Trigonal CsNaCl2 from first principles

CsNaCl2 was derived from KNaCl2 (R-3m) by replacing K by Cs.

Method
PBE: plane-wave DFT (Quantum ESPRESSO), gave the structure
G0W0@PBE: many-body GW (VASP), at the PBE geometry
PET-OMAD-S: machine-learned potential, relaxed for itself
r2SCAN: meta-GGA DFT (GPAW), relaxed for itself

Computing times, on virtual CPUs of a shared server
Method | k-points | One run
PBE (Quantum ESPRESSO) | 8×8×8 | not given
r2SCAN (GPAW) | 8×8×8 | 5 min on 8 CPUs
HSE06@PBE (GPAW) | 4×4×4 | 5.1 min on 2 CPUs
G0W0@PBE (VASP) | 4×4×4 | not given
PET-OMAD-S | n/a | under 1 s on 1 CPU
One run is the wall time to compute the 4-atom cell from scratch, at fixed geometry with those k-points, plus any analysis of its bands, orbitals and charges, which differs between methods.

The G0W0@PBE gap is rough, as its k-mesh is coarse.

Structure
{"space_group": "R-3m (No. 166, hexagonal axes)", "abc_angstrom": [4.446, 4.446, 22.741], "angles": [90, 90, 120], "sites": [["Na", "3a", 0, 0, 0], ["Cl", "6c", 0, 0, 0.2666], ["Cs", "3b", 0, 0, 0.5]]}

Cs has 6 Cl at 3.43 Å; Na has 6 Cl at 2.98 Å.

Properties
Property | Method and value
Band gap (eV) | PBE gives 4.61, G0W0@PBE gives 7.18, r2SCAN gives 5.29
Formation energy (eV/atom) | PBE gives −1.869, PET-OMAD-S gives −1.872, r2SCAN gives −2.109
Volume per atom (Å³) | PBE gives 32.44, PET-OMAD-S gives 30.32, r2SCAN gives 30.94
Bulk modulus (GPa) | PBE gives 16, PET-OMAD-S gives 18
Harmonic-mean electron mass (m_e) | PBE gives 0.413, r2SCAN gives 0.433
Harmonic-mean hole mass (m_e) | PBE gives 1.42, r2SCAN gives 1.36
Shear modulus (GPa) | PBE gives 7, PET-OMAD-S gives 9
Highest TO phonon at Γ (cm⁻¹) | PBE gives 154, PET-OMAD-S gives 158

In PBE the gap is direct; the valence edge is mainly Cl p. RPBE in the program VASP disagrees on the volume per atom, giving 35.45 Å³.

Stability
At 0 K, PBE finds no imaginary vibration at the zone centre.